Pt2CuSi (P4/mmm)

This crystal was derived from Rh2CuSi (P4/mmm) by replacing Rh by Pt.

We optimised the atoms and lattice with plane-wave r2SCAN in our DFT code, keeping the symmetry. For comparison we relaxed it with PBEsol (our DFT code).

Computing times, on virtual CPUs of a shared AMD EPYC server
Method | k-points | One run
r2SCAN (our DFT code) | 13×13×6 | 30 s on 1 CPU
PBEsol (our DFT code) | 13×13×6 | 25 s on 1 CPU
rSCAN (GPAW) | 13×13×6 | not given
HSE06 (our DFT code) | 11×11×5 | 27 s on 4 CPUs
sX-LDA (VASP) | 10×10×6 | not given
One run is the wall time to compute the 4-atom cell from scratch, at fixed geometry with those k-points, plus any analysis of its bands, orbitals and charges, which differs between methods. sX-LDA (VASP) takes its exact exchange from every second k-point along each axis.

The plasma energy is the unscreened one, from the bands' slopes on the Fermi surface, which was sampled on a fine grid of its own, and not on the k-mesh. It is not the plasmon's energy, which is shifted by transitions between bands. Among metals that have been measured, Drude fits to optical data mostly come within 10% of such values for simple and noble metals. They are up to about 40% lower for transition metals and their compounds, and lower still for strongly correlated ones. The mean over directions is a root mean square. Spin-orbit coupling can matter with Pt: in tests on metals with 5d elements, it lowered the plasma energy by 5% typically and 17% at most. The resistivity is only the part that phonons cause in a perfect, ordered crystal, by the Boltzmann equation with harmonic phonons and no thermal expansion. In tests, half of 74 compounds measured 1.1 to 2 times r2SCAN's value, or 1.2 to 2.1 times PBEsol's, in part from their defects. A quarter measured more, carbides often several times as much, and a few about a third less than was computed. Spin-orbit coupling is left out, and can matter with Pt: in tests with Ta, W, Re, Ir and Pt, leaving it out put the resistivity 4 to 36% low. The mean over directions is the inverse of the mean conductivity, and is near a polycrystal's value.

The crystal is tetragonal (P4/mmm). Its primitive cell in POSCAR format:
Pt2CuSi
1.0
2.8583 0 0
0 2.8583 0
0 0 6.7148
Si Cu Pt
1 1 2
Direct
0.5 0.5 0.5
0.5 0.5 0
0 0 0.2764
0 0 0.7236

At 0 K, r2SCAN finds no imaginary vibration in a supercell of 200 atoms.

Property | r2SCAN | PBEsol
Formation energy (eV/atom) | −0.355 | −0.385
Volume per atom (Å³) | 13.71 | 13.53
Resistivity from phonons at 300 K (mean over directions), in μΩ cm | 15.9 | 16.4
Drude plasma energy (mean over directions), in eV | 6.25 | 6.29

It has no band gap in r2SCAN. It has none in HSE06 or sX-LDA either.